Computed properties of Sr2Co2GaGe (P4mm)

This crystal was modelled from Sr2Ir2GaGe (P4mm) by replacing Ir by Co.

How was it computed?
PBEsol: plane-wave DFT (our DFT code), gave the structure
HSE06: hybrid DFT (our DFT code), relaxed for itself
SevenNet-l3i5: machine-learned potential, relaxed for itself
r2SCAN: meta-GGA DFT (VASP), relaxed for itself

Computing times, on virtual CPUs of a shared AMD EPYC server
Method | k-points | One run
PBEsol (our DFT code) | 9×9×5 | 32 s on 1 CPU
r2SCAN (VASP) | 9×9×5 | not given
r2SCAN-L (VASP) | 9×9×5 | not given
HSE06 (our DFT code) | 7×7×4 | 50 s on 4 CPUs
SevenNet-l3i5 | n/a | under 1 s on 1 CPU
PBEsol+DMFT (w2dynamics) | 8×8×4 | not given
One run is the wall time to compute the 6-atom cell from scratch, at fixed geometry with those k-points, plus any analysis of its bands, orbitals and charges, which differs between methods. DMFT's k-points and times are for primitive cells, which can have fewer atoms, and one run covers its bands and all the iterations of its loop.

The properties listed below are for a state with no moment on Co. HSE06 tends to make a metal's bands too wide and its moments too large, so a GGA is often nearer to measurement. The density of states is a broadened average over interpolated bands, and can be 20% or more from the value at the Fermi level itself. A review of the runs doubts the highest phonon at Γ, volume per atom, density of states, formation energy, bulk modulus and shear modulus from HSE06 (our DFT code), as a missing or small moment may come from starting with too little spin, or none.

Where are the atoms?
data_Sr2Co2GaGe
_symmetry_space_group_name_H-M 'P4mm'
_symmetry_Int_Tables_number 99
_cell_length_a 4.092
_cell_length_b 4.092
_cell_length_c 7.845
_cell_angle_alpha 90
_cell_angle_beta 90
_cell_angle_gamma 90
loop_
_atom_site_label
_atom_site_fract_x
_atom_site_fract_y
_atom_site_fract_z
Ga1 0 0 0.5304
Ge1 0.5 0.5 0.8279
Sr1 0 0 0.9873
Sr2 0.5 0.5 0.3733
Co1 0 0.5 0.6841

What is known of its stability?
At 0 K, PBEsol finds no imaginary vibration at the zone centre.

What does the calculation predict?
Property | PBEsol | HSE06 | SevenNet-l3i5 | r2SCAN
Formation energy (eV/atom) | −0.327 | −0.117 | −0.411 | −0.269
Volume per atom (Å³) | 21.90 | 24.15 | 23.58 | 24.14
Bulk modulus (GPa) | 28 | 29 | 47 | n/a
Density of states at E_F (states/eV per atom) | 0.74 | 0.55 | n/a | 0.71
Shear modulus (GPa) | 22 | 26 | 20 | n/a
Debye temperature from elasticity (K) | 237 | 256 | 229 | n/a
Highest phonon at Γ (cm⁻¹) | 278 | 299 | 252 | 291

It has no band gap in PBEsol. It has none in HSE06 either. Dynamical mean-field theory (PBEsol+DMFT in w2dynamics; U = 7.3 eV and J = 0.88 eV on Co d) describes the paramagnet at 600 K. Such results depend on U and J. The paramagnet is a Fermi liquid. It has a mass enhancement of 1.2 and no large unscreened d moment.